Computed properties of Hf2Sn2PtSe10 (P3m1)

The starting structure is that of SnSe2 (P-3m1), with 1/5 of the Sn replaced by Pt and 2/5 of the Sn replaced by Hf in one ordered arrangement.

Method
VASP relaxed the cell in rev-vdW-DF2, with PBE PAW potentials (Se, Sn_d, Hf_pv, Pt), a 450 eV cutoff, Gaussian smearing of 0.02 eV.

Computing times, on virtual CPUs of a shared server
Method | k-points | One run
rev-vdW-DF2 (VASP) | 8×8×1 | not given
rSCAN (GPAW) | 8×8×1 | 8.2 min on 6 CPUs
One run is the wall time to compute the 15-atom cell from scratch, at fixed geometry with those k-points, plus any analysis of its bands, orbitals and charges, which differs between methods.

Structure
Trigonal, P3m1 (No. 156), with a = 3.787 Å, c = 29.900 Å
Se 1c (2/3, 1/3, 0.1516), 1b (1/3, 2/3, 0.0510), 1c (2/3, 1/3, 0.3565), 1b (1/3, 2/3, 0.2559), 1c (2/3, 1/3, 0.5559), 1b (1/3, 2/3, 0.4654), 1c (2/3, 1/3, 0.7375), 1b (1/3, 2/3, 0.6420), 1c (2/3, 1/3, 0.9424), 1b (1/3, 2/3, 0.8419)
Sn 1a (0, 0, 0.9967), 1a (0, 0, 0.4108)
Hf 1a (0, 0, 0.2037), 1a (0, 0, 0.7898)
Pt 1a (0, 0, 0.5989)

Hf has 6 Se at 2.68 to 2.69 Å; Sn has 6 Se at 2.72 to 2.73 Å; Pt has 6 Se at 2.54 Å.

Properties
Property | rev-vdW-DF2
Formation energy (eV/atom) | −0.743